Relaxed structures: TiCo2Al

The outermost plane of Al on both faces of a (100) film of TiCo2Al was replaced by Mg, Ni or Ga. The film has 24 atoms in its cell. They relaxed, at the in-plane lattice that an earlier step gave it.

A (100) film of TiCo2Al, about 9 Å thick (on the ordered crystal's own axes), relaxed in PBEsol:
24
Lattice="8.229 0.0002 0 -0.0001 3.7798 0 0 0 20.6994" pbc="T T F"
Al 6.231 0 6.388
Ti 4.102 1.89 6.49
Co 8.181 1.89 6.601
Co 2.088 0 6.703
Ti 0.071 0 7.981
Co 4.176 0 7.958
Co 6.065 1.89 7.98
Al 1.977 1.89 8.073
Co 2.049 0 9.6
Al 6.133 0 9.557
Co 0.001 1.89 9.599
Ti 4.185 1.89 9.581
Ti 0.071 0 11.118
Co 4.116 0 11.1
Al 2.018 1.89 11.143
Co 6.163 1.89 11.099
Al 6.092 0 12.626
Co 1.95 0 12.719
Co 0.061 1.89 12.742
Ti 4.185 1.89 12.718
Co 6.203 1.89 13.996
Co 4.067 0 14.099
Ti 8.217 0 14.21
Al 2.117 1.89 14.312

A (100) film of TiCo2Al, about 9 Å thick (on the ordered crystal's own axes), with Mg for the outermost Al, spin-polarized, relaxed in PBEsol:
24
Lattice="8.229 0.0002 0 -0.0001 3.7798 0 0 0 20.9234" pbc="T T F"
Mg 6.401 0 6.072
Co 0.174 1.89 6.659
Ti 4.09 1.89 6.658
Co 1.97 0 6.777
Co 4.108 0 8.04
Co 6.051 1.89 7.988
Ti 0.017 0 8.091
Al 1.968 1.89 8.25
Al 6.104 0 9.627
Co 2.006 0 9.736
Ti 4.174 1.89 9.689
Co 8.195 1.89 9.716
Ti 0.059 0 11.235
Co 4.08 0 11.207
Co 6.12 1.89 11.187
Al 1.989 1.89 11.296
Al 6.083 0 12.674
Ti 4.132 1.89 12.832
Co 1.937 0 12.935
Co 8.223 1.89 12.883
Co 6.085 1.89 14.147
Co 4.288 0 14.264
Ti 8.205 0 14.265
Mg 2.287 1.89 14.851

A (100) film of TiCo2Al, about 9 Å thick (on the ordered crystal's own axes), with Ni for the outermost Al, spin-polarized, relaxed in PBEsol:
24
Lattice="8.229 0.0002 0 -0.0001 3.7798 0 0 0 20.9234" pbc="T T F"
Ti 4.425 1.89 6.632
Ni 6.194 0 6.71
Co 8.11 1.89 6.706
Co 1.986 0 6.755
Co 4.154 0 8.051
Ti 8.221 0 8.063
Al 2.01 1.89 8.122
Co 6.089 1.89 8.199
Co 2.049 0 9.671
Al 6.099 0 9.72
Ti 4.161 1.89 9.711
Co 8.219 1.89 9.688
Ti 0.046 0 11.212
Co 4.104 0 11.236
Al 1.984 1.89 11.203
Co 6.164 1.89 11.252
Co 1.975 0 12.724
Al 6.124 0 12.801
Co 0.04 1.89 12.873
Ti 4.107 1.89 12.861
Co 3.995 0 14.218
Ni 2.079 1.89 14.214
Co 6.101 1.89 14.168
Ti 0.311 0 14.292

A (100) film of TiCo2Al, about 9 Å thick (on the ordered crystal's own axes), with Ga for the outermost Al, spin-polarized, relaxed in PBEsol:
24
Lattice="8.229 0.0002 0 -0.0001 3.7798 0 0 0 20.9234" pbc="T T F"
Ga 6.275 0 6.424
Ti 4.252 1.89 6.6
Co 8.181 1.89 6.707
Co 2.016 0 6.751
Co 4.15 0 8.04
Ti 0.035 0 8.098
Al 1.992 1.89 8.141
Co 6.046 1.89 8.097
Co 2.046 0 9.674
Al 6.107 0 9.69
Ti 4.167 1.89 9.696
Co 8.22 1.89 9.699
Ti 0.053 0 11.227
Co 4.106 0 11.225
Al 1.992 1.89 11.234
Co 6.161 1.89 11.249
Co 1.931 0 12.827
Al 6.107 0 12.783
Ti 4.15 1.89 12.826
Co 0.035 1.89 12.883
Co 4.066 0 14.217
Co 6.131 1.89 14.172
Ti 0.137 0 14.323
Ga 2.16 1.89 14.499
